Relaxed structures: Co2NiCu2

The amount of Li in Co2NiCu2 was varied, by putting it in place of one Cu atom (site 4 of 4) in cells of 30 and 10 atoms. In each cell the atoms and the lattice relaxed.

Li substituting for Cu (site 4 of 4) in Co2NiCu2 (P3m1), 8.33% Li, spin-polarized, relaxed in PBEsol (VASP):
{"group": "P31m", "cell": {"a": 4.281, "c": 20.312}, "sites": [["Co", "1a", 0, 0, 0.1563], ["Co", "1a", 0, 0, 0.5467], ["Co", "2b", "1/3", "2/3", 0.1573], ["Co", "2b", "1/3", "2/3", 0.5468], ["Co", "3c", 0, 0.6667, 0.4496], ["Co", "3c", 0, 0.6669, 0.6422], ["Cu", "1a", 0, 0, 0.7453], ["Cu", "2b", "1/3", "2/3", 0.7444], ["Cu", "2b", "1/3", "2/3", 0.9514], ["Cu", "3c", 0, 0.6639, 0.8483], ["Cu", "3c", 0, 0.664, 0.0545], ["Li", "1a", 0, 0, 0.9514], ["Ni", "1a", 0, 0, 0.3525], ["Ni", "2b", "1/3", "2/3", 0.3524], ["Ni", "3c", 0, 0.6672, 0.2531]]}

Li substituting for Cu (site 4 of 4) in Co2NiCu2 (P3m1), 25% Li, spin-polarized, relaxed in PBEsol (VASP):
10
Lattice="2.4743 0 0 -1.2372 2.1428 0 0 0 20.4531" pbc="T T T"
Cu 0 1.429 1.171
Co 1.237 0.714 3.254
Ni 0 1.429 5.205
Ni 1.237 0.714 7.222
Co 0 1.429 9.194
Co 1.237 0.714 11.167
Co 0 1.429 13.104
Cu 1.237 0.714 15.185
Cu 0 1.429 17.3
Li 1.237 0.714 19.463
